Relaxed structures: WMoS2SeTe

One point defect at a time was put into WMoS2SeTe: Mo vacancy (next to 6 Te); Te vacancy (site 2 of 2). The perfect cell has 36 atoms. Its lattice was held, and the atoms relaxed.

WMoS2SeTe (P3m1), relaxed in r2SCAN+rVV10:
{"group": "P3m1", "cell": {"a": 3.285, "c": 26.229}, "sites": [["Mo", "1c", "2/3", "1/3", 0.2329], ["Mo", "1c", "2/3", "1/3", 0.7412], ["S", "1a", 0, 0, 0.1749], ["S", "1a", 0, 0, 0.2909], ["S", "1c", "2/3", "1/3", 0.0569], ["S", "1c", "2/3", "1/3", 0.9405], ["Se", "1c", "2/3", "1/3", 0.4112], ["Se", "1c", "2/3", "1/3", 0.5387], ["Te", "1a", 0, 0, 0.6688], ["Te", "1a", 0, 0, 0.8136], ["W", "1a", 0, 0, 0.4749], ["W", "1a", 0, 0, 0.9987]]}

WMoS2SeTe (P3m1), relaxed in rVV10:
{"group": "P3m1", "cell": {"a": 3.334, "c": 26.259}, "sites": [["Mo", "1c", "2/3", "1/3", 0.2584], ["Mo", "1c", "2/3", "1/3", 0.7675], ["S", "1a", 0, 0, 0.7088], ["S", "1a", 0, 0, 0.826], ["S", "1c", "2/3", "1/3", 0.0596], ["S", "1c", "2/3", "1/3", 0.9418], ["Se", "1c", "2/3", "1/3", 0.4608], ["Se", "1c", "2/3", "1/3", 0.5905], ["Te", "1a", 0, 0, 0.1848], ["Te", "1a", 0, 0, 0.3321], ["W", "1a", 0, 0, 0.0007], ["W", "1a", 0, 0, 0.5257]]}

A neutral Mo vacancy (next to 6 Te) in WMoS2SeTe (P3m1), 36-atom cell, relaxed in r2SCAN+rVV10:
{"group": "P31m", "cell": {"a": 5.69, "c": 26.229}, "sites": [["Mo", "1a", 0, 0, 0.2329], ["Mo", "2b", "1/3", "2/3", 0.2329], ["Mo", "2b", "1/3", "2/3", 0.7411], ["S", "1a", 0, 0, 0.0584], ["S", "1a", 0, 0, 0.9422], ["S", "2b", "1/3", "2/3", 0.0585], ["S", "2b", "1/3", "2/3", 0.9421], ["S", "3c", 0, 0.6667, 0.175], ["S", "3c", 0, 0.6667, 0.2908], ["Se", "1a", 0, 0, 0.4098], ["Se", "1a", 0, 0, 0.537], ["Se", "2b", "1/3", "2/3", 0.4097], ["Se", "2b", "1/3", "2/3", 0.5372], ["Te", "3c", 0, 0.686, 0.6686], ["Te", "3c", 0, 0.6861, 0.8136], ["W", "3c", 0, 0.6663, 0.4734], ["W", "3c", 0, 0.6664, 0.0003]]}

A neutral Mo vacancy (next to 6 Te) in WMoS2SeTe (P3m1), 36-atom cell, relaxed in rVV10:
{"group": "P31m", "cell": {"a": 5.775, "c": 26.259}, "sites": [["Mo", "1a", 0, 0, 0.2326], ["Mo", "2b", "1/3", "2/3", 0.2326], ["Mo", "2b", "1/3", "2/3", 0.7414], ["S", "1a", 0, 0, 0.0597], ["S", "1a", 0, 0, 0.9422], ["S", "2b", "1/3", "2/3", 0.0598], ["S", "2b", "1/3", "2/3", 0.942], ["S", "3c", 0, 0.6667, 0.174], ["S", "3c", 0, 0.6667, 0.2912], ["Se", "1a", 0, 0, 0.408], ["Se", "1a", 0, 0, 0.5375], ["Se", "2b", "1/3", "2/3", 0.4079], ["Se", "2b", "1/3", "2/3", 0.5377], ["Te", "3c", 0, 0.6841, 0.6677], ["Te", "3c", 0, 0.6842, 0.8152], ["W", "3c", 0, 0.6662, 0.4728], ["W", "3c", 0, 0.6663, 0.0009]]}

A neutral Te vacancy (site 2 of 2) in WMoS2SeTe (P3m1), 36-atom cell, relaxed in r2SCAN+rVV10:
{"group": "P31m", "cell": {"a": 5.69, "c": 26.229}, "sites": [["Mo", "3c", 0, 0.3169, 0.7419], ["Mo", "3c", 0, "1/3", 0.2326], ["S", "1a", 0, 0, 0.1745], ["S", "1a", 0, 0, 0.2906], ["S", "2b", "1/3", "2/3", 0.1745], ["S", "2b", "1/3", "2/3", 0.2906], ["S", "3c", 0, 0.3329, 0.9399], ["S", "3c", 0, 0.3334, 0.0562], ["Se", "3c", 0, 0.3332, 0.4112], ["Se", "3c", 0, 0.3336, 0.5386], ["Te", "1a", 0, 0, 0.667], ["Te", "2b", "1/3", "2/3", 0.6719], ["Te", "2b", "1/3", "2/3", 0.8141], ["W", "1a", 0, 0, 0.475], ["W", "1a", 0, 0, 0.9982], ["W", "2b", "1/3", "2/3", 0.4749], ["W", "2b", "1/3", "2/3", 0.998]]}

A neutral Te vacancy (site 2 of 2) in WMoS2SeTe (P3m1), 36-atom cell, relaxed in rVV10:
{"group": "P31m", "cell": {"a": 5.775, "c": 26.259}, "sites": [["Mo", "3c", 0, 0.3143, 0.7428], ["Mo", "3c", 0, 0.3333, 0.2322], ["S", "1a", 0, 0, 0.1736], ["S", "1a", 0, 0, 0.2909], ["S", "2b", "1/3", "2/3", 0.1736], ["S", "2b", "1/3", "2/3", 0.2909], ["S", "3c", 0, 0.3329, 0.9394], ["S", "3c", 0, 0.3334, 0.0571], ["Se", "3c", 0, 0.3332, 0.4095], ["Se", "3c", 0, 0.3337, 0.5393], ["Te", "1a", 0, 0, 0.6659], ["Te", "2b", "1/3", "2/3", 0.6719], ["Te", "2b", "1/3", "2/3", 0.8161], ["W", "1a", 0, 0, 0.4745], ["W", "1a", 0, 0, 0.9984], ["W", "2b", "1/3", "2/3", 0.4744], ["W", "2b", "1/3", "2/3", 0.9983]]}
